Relaxed structures: Ag2AuIn

Films of Ag2AuIn with (11-20) faces were cut to different thicknesses. Each has the bulk's composition, and bare surfaces. The in-plane lattice was held at the bulk's, and all atoms relaxed.

Ag2AuIn (P3m1), relaxed in r2SCAN (VASP):
{"group": "P3m1", "cell": {"a": 3.035, "c": 9.445}, "sites": [["Ag", "1a", 0, 0, 0.9996], ["Ag", "1c", "2/3", "1/3", 0.7587], ["Au", "1b", "1/3", "2/3", 0.2433], ["In", "1a", 0, 0, 0.4984]]}

The (11-20) surface of Ag2AuIn (P3m1), 4.5 Å film, relaxed in r2SCAN (VASP):
12
Lattice="9.4417 0 0 0 5.2582 0 0 0 15.9958" pbc="T T F"
In 4.856 2.699 5.998
Au 7.026 1.111 6.592
Ag 9.394 2.609 6.635
Ag 2.401 4.093 6.636
In 4.73 0.062 7.998
Ag 2.329 1.54 7.998
Au 6.991 3.702 7.998
Ag 9.409 5.219 7.998
Au 7.026 1.111 9.403
Ag 9.394 2.609 9.361
Ag 2.401 4.093 9.36
In 4.856 2.699 9.998

The (11-20) surface of Ag2AuIn (P3m1), 4.5 Å film, relaxed in PBEsol (VASP):
12
Lattice="9.3397 0 0 0 5.1902 0 0 0 15.9958" pbc="T T F"
In 4.763 2.636 6.079
Au 6.968 1.077 6.614
Ag 9.304 2.578 6.648
Ag 2.358 4.081 6.646
In 4.674 0.042 7.998
Ag 2.318 1.555 7.998
Au 6.949 3.636 7.998
Ag 9.321 5.164 7.998
Ag 9.304 2.578 9.348
Au 6.968 1.077 9.382
Ag 2.358 4.081 9.35
In 4.763 2.636 9.917

The (11-20) surface of Ag2AuIn (P3m1), 6.0 Å film, relaxed in r2SCAN (VASP):
16
Lattice="9.4417 0 0 0 5.2582 0 0 0 17.4937" pbc="T T F"
In 4.714 2.593 6.135
Ag 2.371 4.149 6.727
Ag 0.035 2.572 6.753
Au 7.08 1.186 7
Au 7.03 3.809 7.272
Ag 2.355 1.549 7.898
Ag 0.01 5.178 7.939
In 4.73 5.255 7.915
Ag 0.01 2.549 9.555
In 4.73 2.626 9.579
Ag 2.355 4.178 9.595
Au 7.03 1.18 10.222
Au 7.08 3.815 10.494
Ag 0.035 5.201 10.741
Ag 2.371 1.52 10.767
In 4.714 5.222 11.358

The (11-20) surface of Ag2AuIn (P3m1), 6.0 Å film, relaxed in PBEsol (VASP):
16
Lattice="9.3397 0 0 0 5.1902 0 0 0 17.4937" pbc="T T F"
In 4.686 2.583 6.233
Ag 2.332 4.107 6.746
Ag 0.021 2.554 6.754
Au 7.015 1.115 6.964
Au 6.967 3.701 7.54
In 4.655 0.008 7.891
Ag 2.324 1.559 7.909
Ag 0.019 5.134 7.973
Ag 0.019 2.538 9.521
In 4.655 2.603 9.603
Ag 2.324 4.154 9.584
Au 6.967 1.106 9.954
Au 7.015 3.71 10.53
Ag 2.332 1.512 10.747
Ag 0.021 5.149 10.74
In 4.686 5.178 11.261

The (11-20) surface of Ag2AuIn (P3m1), 7.5 Å film, relaxed in r2SCAN (VASP):
20
Lattice="9.4417 0 0 0 5.2582 0 0 0 18.9915" pbc="T T F"
In 4.863 2.665 6.02
Au 7.108 1.118 6.678
Ag 9.437 2.623 6.721
Ag 2.35 4.122 6.704
In 4.715 0.034 7.687
Au 7.037 3.676 7.915
Ag 2.334 1.591 8.013
Ag 9.434 5.238 7.979
Au 7.027 0.916 9.496
Ag 9.391 2.598 9.496
In 4.751 2.664 9.496
Ag 2.297 4.27 9.496
Ag 2.334 1.591 10.979
Ag 9.434 5.238 11.013
Au 7.037 3.676 11.076
In 4.715 0.034 11.305
Au 7.108 1.118 12.314
Ag 9.437 2.623 12.27
Ag 2.35 4.122 12.288
In 4.863 2.665 12.972

The (11-20) surface of Ag2AuIn (P3m1), 7.5 Å film, relaxed in PBEsol (VASP):
20
Lattice="9.3397 0 0 0 5.1902 0 0 0 18.9915" pbc="T T F"
In 4.774 2.616 6.093
Au 7.028 1.087 6.717
Ag 9.331 2.587 6.745
Ag 2.311 4.085 6.724
In 4.657 0.018 7.712
Ag 2.312 1.591 8.025
Au 6.983 3.611 7.974
Ag 0 5.177 8
Au 6.987 0.916 9.496
In 4.68 2.615 9.496
Ag 9.32 2.58 9.496
Ag 2.288 4.245 9.496
Ag 2.312 1.591 10.966
Au 6.983 3.611 11.018
Ag 0 5.177 10.992
In 4.657 0.018 11.28
Ag 9.331 2.587 12.246
Au 7.028 1.087 12.275
Ag 2.311 4.085 12.267
In 4.774 2.616 12.899

The (11-20) surface of Ag2AuIn (P3m1), 9.0 Å film, relaxed in r2SCAN (VASP):
24
Lattice="9.4417 0 0 0 5.2582 0 0 0 20.4894" pbc="T T F"
In 4.821 2.694 5.937
Ag 9.423 2.629 6.734
Ag 2.306 4.11 6.688
Au 7.084 1.213 6.814
In 4.647 0.06 7.602
Au 6.993 3.81 7.691
Ag 2.307 1.588 7.988
Ag 0 5.221 8.017
In 4.792 2.609 9.396
Ag 0.051 2.544 9.538
Ag 2.373 4.266 9.543
Au 7.132 0.806 9.709
Au 7.132 3.435 10.78
Ag 2.373 1.637 10.946
Ag 0.051 5.173 10.952
In 4.792 5.238 11.093
Ag 0 2.592 12.472
Ag 2.307 4.217 12.502
Au 6.993 1.181 12.799
In 4.647 2.689 12.888
Au 7.084 3.842 13.675
Ag 2.306 1.481 13.802
Ag 9.423 5.258 13.755
In 4.821 0.065 14.552

The (11-20) surface of Ag2AuIn (P3m1), 9.0 Å film, relaxed in PBEsol (VASP):
24
Lattice="9.3397 0 0 0 5.1902 0 0 0 20.4894" pbc="T T F"
In 4.749 2.631 6.013
Ag 2.289 4.062 6.734
Au 7.015 1.169 6.842
Ag 9.325 2.594 6.773
In 4.616 0.03 7.659
Au 6.96 3.717 7.854
Ag 2.299 1.574 8.009
Ag 0.011 5.169 8.051
In 4.705 2.581 9.406
Ag 0.03 2.545 9.538
Ag 2.331 4.239 9.557
Au 7.037 0.83 9.677
Au 7.037 3.425 10.812
Ag 2.331 1.643 10.932
Ag 0.03 5.141 10.951
In 4.705 5.176 11.083
Ag 0.011 2.574 12.439
Ag 2.299 4.169 12.481
Au 6.96 1.122 12.635
In 4.616 2.625 12.83
Au 7.015 3.764 13.647
Ag 9.325 5.189 13.717
Ag 2.289 1.467 13.755
In 4.749 0.036 14.477
